Relaxed structures: IrRhCoNi

Films of IrRhCoNi with (11-20) faces were cut to different thicknesses. Each has the bulk's composition, and bare surfaces. Indices refer to the conventional cell of the ordered crystal (R3m). The in-plane lattice was held at the bulk's, and all atoms relaxed.

IrRhCoNi (R3m), spin-polarized, relaxed in r2SCAN (doubtful):
{"group": "R3m", "cell": {"a": 2.638, "c": 25.085}, "sites": [["Co", "3a", 0, 0, 0.0003], ["Ir", "3a", 0, 0, 0.584], ["Ni", "3a", 0, 0, 0.7433], ["Rh", "3a", 0, 0, 0.1605]]}

The (11-20) surface of IrRhCoNi (R3m), 3.9 Å film, spin-polarized, relaxed in PBEsol:
12
Lattice="8.4045 0.0004 0 -0.8215 4.4757 0 0 0 15.6277" pbc="T T F"
Ir 6.245 0.375 6.585
Rh 3.521 2.983 6.569
Ni 1.726 1.163 6.691
Co 8.001 2.144 6.703
Rh 3.946 0.728 7.814
Ir 5.785 2.605 7.814
Ni 1.35 3.446 7.814
Co 7.578 4.349 7.814
Ni 1.726 1.163 8.937
Co 8.001 2.144 8.925
Ir 6.245 0.375 9.043
Rh 3.521 2.983 9.059

The (11-20) surface of IrRhCoNi (R3m), 3.9 Å film, spin-polarized, relaxed in r2SCAN (doubtful):
12
Lattice="8.4994 0.0115 0 -0.8249 4.4941 0 0 0 15.6277" pbc="T T F"
Rh 3.57 3.003 6.53
Ir 6.278 0.403 6.579
Co -0.393 2.142 6.642
Ni 1.772 1.123 6.671
Rh 3.955 0.756 7.814
Ir 5.893 2.661 7.814
Ni 1.36 3.401 7.814
Co 7.668 4.46 7.814
Ir 6.278 0.403 9.049
Ni 1.772 1.123 8.956
Co -0.393 2.142 8.986
Rh 3.57 3.003 9.097

The (11-20) surface of IrRhCoNi (R3m), 5.3 Å film, spin-polarized, relaxed in PBEsol:
16
Lattice="8.4045 0.0004 0 -0.8215 4.4757 0 0 0 16.9415" pbc="T T F"
Rh 3.496 2.997 6.539
Ir 6.245 0.376 6.649
Ni 1.739 1.166 6.76
Co -0.381 2.107 6.754
Ir 5.793 2.612 7.614
Rh 3.936 0.741 7.773
Ni 1.347 3.392 7.798
Co 7.576 4.408 7.828
Ni 1.757 1.154 9.143
Co 7.987 2.17 9.113
Rh 3.525 2.979 9.168
Ir 6.204 0.374 9.327
Ni 1.329 3.404 10.182
Co -0.791 4.345 10.188
Ir 5.834 2.614 10.293
Rh 3.907 0.759 10.403

The (11-20) surface of IrRhCoNi (R3m), 5.3 Å film, spin-polarized, relaxed in r2SCAN (doubtful):
16
Lattice="8.4994 0.0115 0 -0.8249 4.4941 0 0 0 16.9415" pbc="T T F"
Rh 3.536 2.998 6.5
Ir 6.32 0.405 6.621
Co -0.387 2.135 6.731
Ni 1.769 1.149 6.777
Ir 5.86 2.649 7.629
Rh 3.975 0.732 7.746
Ni 1.373 3.398 7.788
Co 7.665 4.449 7.802
Co 8.078 2.202 9.139
Ni 1.786 1.151 9.154
Rh 3.563 2.979 9.195
Ir 6.272 0.402 9.312
Ni 1.357 3.396 10.165
Co -0.799 4.382 10.211
Ir 5.907 2.652 10.32
Rh 3.948 0.751 10.441

The (11-20) surface of IrRhCoNi (R3m), 6.6 Å film, spin-polarized, relaxed in PBEsol:
20
Lattice="8.4045 0.0004 0 -0.8215 4.4757 0 0 0 18.2554" pbc="T T F"
Ir 6.251 0.375 6.587
Rh 3.517 2.975 6.56
Co -0.385 2.17 6.749
Ni 1.713 1.148 6.78
Rh 3.938 0.726 7.747
Ir 5.811 2.602 7.708
Ni 1.347 3.398 7.855
Co 7.571 4.398 7.854
Ir 6.249 0.375 9.128
Ni 1.732 1.089 9.128
Co 7.977 2.257 9.128
Rh 3.507 2.953 9.128
Ni 1.347 3.398 10.4
Co 7.571 4.398 10.401
Rh 3.938 0.726 10.509
Ir 5.811 2.602 10.547
Ni 1.713 1.148 11.475
Co -0.385 2.17 11.506
Ir 6.251 0.375 11.668
Rh 3.517 2.975 11.695

The (11-20) surface of IrRhCoNi (R3m), 6.6 Å film, spin-polarized, relaxed in r2SCAN (doubtful):
20
Lattice="8.4994 0.0115 0 -0.8249 4.4941 0 0 0 18.2554" pbc="T T F"
Rh 3.561 2.988 6.538
Ir 6.301 0.391 6.572
Co -0.386 2.175 6.713
Ni 1.749 1.142 6.773
Rh 3.968 0.741 7.732
Ir 5.891 2.638 7.727
Ni 1.359 3.402 7.838
Co 7.659 4.462 7.844
Ir 6.311 0.399 9.128
Ni 1.779 1.071 9.128
Co -0.388 2.22 9.128
Rh 3.533 2.965 9.128
Ni 1.359 3.402 10.418
Co 7.659 4.462 10.411
Rh 3.968 0.741 10.524
Ir 5.891 2.638 10.528
Ni 1.749 1.142 11.483
Co -0.386 2.175 11.543
Ir 6.301 0.391 11.683
Rh 3.561 2.988 11.717

The (11-20) surface of IrRhCoNi (R3m), 7.9 Å film, spin-polarized, relaxed in PBEsol:
24
Lattice="8.4045 0.0004 0 -0.8215 4.4757 0 0 0 19.5692" pbc="T T F"
Ir 6.247 0.376 6.582
Rh 3.534 2.977 6.557
Ni 1.719 1.18 6.812
Co -0.386 2.156 6.765
Rh 3.937 0.728 7.774
Ir 5.816 2.6 7.773
Ni 1.33 3.41 7.88
Co 7.574 4.409 7.854
Ir 6.248 0.366 9.126
Co 7.985 2.22 9.149
Rh 3.5 2.953 9.112
Ni 1.737 1.083 9.178
Ir 5.837 2.604 10.443
Ni 1.326 3.321 10.391
Co 7.574 4.458 10.42
Rh 3.911 0.715 10.457
Ni 1.741 1.173 11.689
Co 7.985 2.171 11.715
Ir 6.227 0.362 11.797
Rh 3.526 2.966 11.796
Ni 1.308 3.418 12.757
Co -0.797 4.394 12.804
Rh 3.944 0.739 13.012
Ir 5.837 2.614 12.987

The (11-20) surface of IrRhCoNi (R3m), 7.9 Å film, spin-polarized, relaxed in r2SCAN (doubtful):
24
Lattice="8.4994 0.0115 0 -0.8249 4.4941 0 0 0 19.5692" pbc="T T F"
Rh 3.57 2.993 6.535
Ir 6.294 0.385 6.562
Co -0.383 2.167 6.744
Ni 1.759 1.165 6.808
Rh 3.973 0.744 7.766
Ir 5.894 2.621 7.76
Co 7.656 4.458 7.822
Ni 1.345 3.428 7.86
Ir 6.323 0.385 9.12
Rh 3.529 2.97 9.103
Ni 1.77 1.086 9.169
Co -0.402 2.218 9.173
Ir 5.911 2.632 10.45
Ni 1.358 3.333 10.4
Co -0.814 4.465 10.396
Rh 3.941 0.723 10.466
Ni 1.757 1.181 11.71
Co 8.068 2.211 11.748
Ir 6.306 0.374 11.809
Rh 3.56 2.991 11.803
Ni 1.347 3.412 12.761
Co -0.795 4.414 12.825
Rh 3.982 0.746 13.034
Ir 5.882 2.632 13.007
